Orthorhombic Ga2B3As3Sb2 from first principles

This crystal was built from Al2B3As3Sb2 (Imm2; itself made from BAs by substitution) by replacing Al by Ga.

The geometry is from r2SCAN (VASP, 520 eV cutoff) under symmetry constraints. Values from PBEsol (VASP) and the machine-learned potential PET-OMat-S follow a separate relaxation.

Computing times, on virtual CPUs of a shared Intel Xeon server
Method | k-points | One run
r2SCAN (VASP) | 9×9×9 | 4.4 min on 6 CPUs
PBEsol (VASP) | 9×9×9 | 4.8 min on 2 CPUs
PET-OMat-S | n/a | under 1 s on 1 CPU
One run is the wall time to compute the 10-atom cell from scratch, at fixed geometry with those k-points, plus any analysis of its bands, orbitals and charges, which differs between methods.

The density of states is a broadened average over interpolated bands, and can be 20% or more from the value at the Fermi level itself.

The crystal is orthorhombic (Imm2). Its primitive cell in POSCAR format:
Ga2B3As3Sb2
1.0
0 3.7123 0
3.7572 0 0
-1.8786 1.8562 -13.6316
B Ga As Sb
3 2 3 2
Direct
0.8444 0.6556 0.3112
0.2611 0.2389 0.4777
0.0525 0.4475 0.8949
0.6494 0.8506 0.7013
0.4407 0.0593 0.1185
0.3861 0.6139 0.2278
0.803 0.197 0.3941
0.5946 0.4054 0.8107
0.0047 0.9953 0.9906
0.2134 0.7866 0.5733

At 0 K, PET-OMat-S finds no imaginary vibration in a supercell of 40 atoms. In r2SCAN it is unstable against its elements.

Method | Formation energy (eV/atom) | Volume per atom (Å³) | Bulk modulus (GPa) | Density of states at E_F (states/eV per atom)
r2SCAN | 0.120 | 19.01 | n/a | 0.03
PBEsol | 0.193 | 18.75 | n/a | 0.14
PET-OMat-S | 0.189 | 19.46 | 80 | n/a

It has no band gap in r2SCAN.